Relaxed structures: InP

Biaxial strain was applied to InP in the (10-10) plane. Positive strain is tensile. The atoms and the rest of the lattice relaxed, so that the only stress is the imposed one.

InP (P63mc), relaxed in optB88-vdW (SIESTA):
{"group": "P6_3mc", "cell": {"a": 4.23, "c": 6.958}, "sites": [["In", "2b", "1/3", "2/3", 0], ["P", "2b", "1/3", "2/3", 0.3741]]}

InP (P63mc), -1.5% biaxial strain in the (10-10) plane, relaxed in r2SCAN (VASP):
{"group": "Cmc2_1", "cell": {"a": 4.106, "b": 7.299, "c": 6.741}, "sites": [["In", "4a", 0, 0.3328, 0.0013], ["P", "4a", 0, 0.3371, 0.6246]]}

InP (P63mc), -1.5% biaxial strain in the (10-10) plane, relaxed in PBEsol (Quantum ESPRESSO):
{"group": "Cmc2_1", "cell": {"a": 4.083, "b": 7.265, "c": 6.701}, "sites": [["In", "4a", 0, 0.3326, 0.0014], ["P", "4a", 0, 0.3375, 0.6245]]}

InP (P63mc), -1.5% biaxial strain in the (10-10) plane, relaxed in optB88-vdW (SIESTA):
{"group": "Cmc2_1", "cell": {"a": 4.166, "b": 7.408, "c": 6.854}, "sites": [["In", "4a", 0, 0.3324, 0.001], ["P", "4a", 0, 0.3374, 0.6249]]}

InP (P63mc), -3% biaxial strain in the (10-10) plane, relaxed in r2SCAN (VASP):
{"group": "Cmc2_1", "cell": {"a": 4.043, "b": 7.386, "c": 6.638}, "sites": [["In", "4a", 0, 0.3319, 0.0026], ["P", "4a", 0, 0.3413, 0.6233]]}

InP (P63mc), -3% biaxial strain in the (10-10) plane, relaxed in PBEsol (Quantum ESPRESSO):
{"group": "Cmc2_1", "cell": {"a": 4.021, "b": 7.356, "c": 6.599}, "sites": [["In", "4a", 0, 0.3313, 0.0028], ["P", "4a", 0, 0.3422, 0.6231]]}

InP (P63mc), -3% biaxial strain in the (10-10) plane, relaxed in optB88-vdW (SIESTA):
{"group": "Cmc2_1", "cell": {"a": 4.103, "b": 7.497, "c": 6.75}, "sites": [["In", "4a", 0, 0.3313, 0.0023], ["P", "4a", 0, 0.3418, 0.6236]]}

InP (P63mc), -4.5% biaxial strain in the (10-10) plane, relaxed in r2SCAN (VASP):
{"group": "Cmc2_1", "cell": {"a": 3.981, "b": 7.478, "c": 6.535}, "sites": [["In", "4a", 0, 0.3307, 0.004], ["P", "4a", 0, 0.3458, 0.6219]]}

InP (P63mc), -4.5% biaxial strain in the (10-10) plane, relaxed in PBEsol (Quantum ESPRESSO):
{"group": "Cmc2_1", "cell": {"a": 3.959, "b": 7.451, "c": 6.497}, "sites": [["In", "4a", 0, 0.3295, 0.0043], ["P", "4a", 0, 0.3474, 0.6216]]}

InP (P63mc), -4.5% biaxial strain in the (10-10) plane, relaxed in optB88-vdW (SIESTA):
{"group": "Cmc2_1", "cell": {"a": 4.039, "b": 7.591, "c": 6.645}, "sites": [["In", "4a", 0, 0.3301, 0.0036], ["P", "4a", 0, 0.3462, 0.6223]]}

InP (P63mc), -4.5% biaxial strain in the (10-10) plane, other dimensions held, relaxed in r2SCAN (VASP):
{"group": "Cmc2_1", "cell": {"a": 3.981, "b": 7.22, "c": 6.535}, "sites": [["In", "4a", 0, 0.3308, 0.0024], ["P", "4a", 0, 0.3421, 0.6235]]}

InP (P63mc), -4.5% biaxial strain in the (10-10) plane, other dimensions held, relaxed in PBEsol (Quantum ESPRESSO):
{"group": "Cmc2_1", "cell": {"a": 3.959, "b": 7.18, "c": 6.497}, "sites": [["In", "4a", 0, 0.3293, 0.0025], ["P", "4a", 0, 0.3437, 0.6234]]}

InP (P63mc), -4.5% biaxial strain in the (10-10) plane, other dimensions held, relaxed in optB88-vdW (SIESTA):
{"group": "Cmc2_1", "cell": {"a": 4.039, "b": 7.326, "c": 6.645}, "sites": [["In", "4a", 0, 0.3299, 0.002], ["P", "4a", 0, 0.3427, 0.6239]]}
